Relaxed structures: MoSSe

The S and Se atoms of MoSSe were arranged in different patterns on the sites that they share. All patterns used one cell of 12 atoms with 8 of these sites, and the atoms and the lattice relaxed.

MoSSe (P-6m2), P-6m2 order with 35% unlike pairs, relaxed in r2SCAN+D3(BJ) (VASP):
{"group": "P-6m2", "cell": {"a": 3.233, "c": 25.334}, "sites": [["Mo", "1a", 0, 0, 0], ["Mo", "1b", 0, 0, 0.5], ["Mo", "2i", "2/3", "1/3", 0.2507], ["S", "2g", 0, 0, 0.3108], ["S", "2i", "2/3", "1/3", 0.0606], ["Se", "2g", 0, 0, 0.1839], ["Se", "2i", "2/3", "1/3", 0.4336]]}

MoSSe (P-6m2), P-6m2 order with 35% unlike pairs, relaxed in PBE+D3(BJ) (VASP):
{"group": "P-6m2", "cell": {"a": 3.211, "c": 24.796}, "sites": [["Mo", "1a", 0, 0, 0], ["Mo", "1b", 0, 0, 0.5], ["Mo", "2i", "2/3", "1/3", 0.2507], ["S", "2g", 0, 0, 0.3125], ["S", "2i", "2/3", "1/3", 0.0623], ["Se", "2g", 0, 0, 0.1817], ["Se", "2i", "2/3", "1/3", 0.4314]]}

MoSSe (P-6m2), P-6m2 order with 30% unlike pairs, relaxed in r2SCAN+D3(BJ) (VASP):
{"group": "P-6m2", "cell": {"a": 3.233, "c": 12.667}, "sites": [["Mo", "1a", 0, 0, 0], ["Mo", "1f", "2/3", "1/3", 0.5], ["S", "2g", 0, 0, 0.3789], ["Se", "2i", "2/3", "1/3", 0.1328]]}
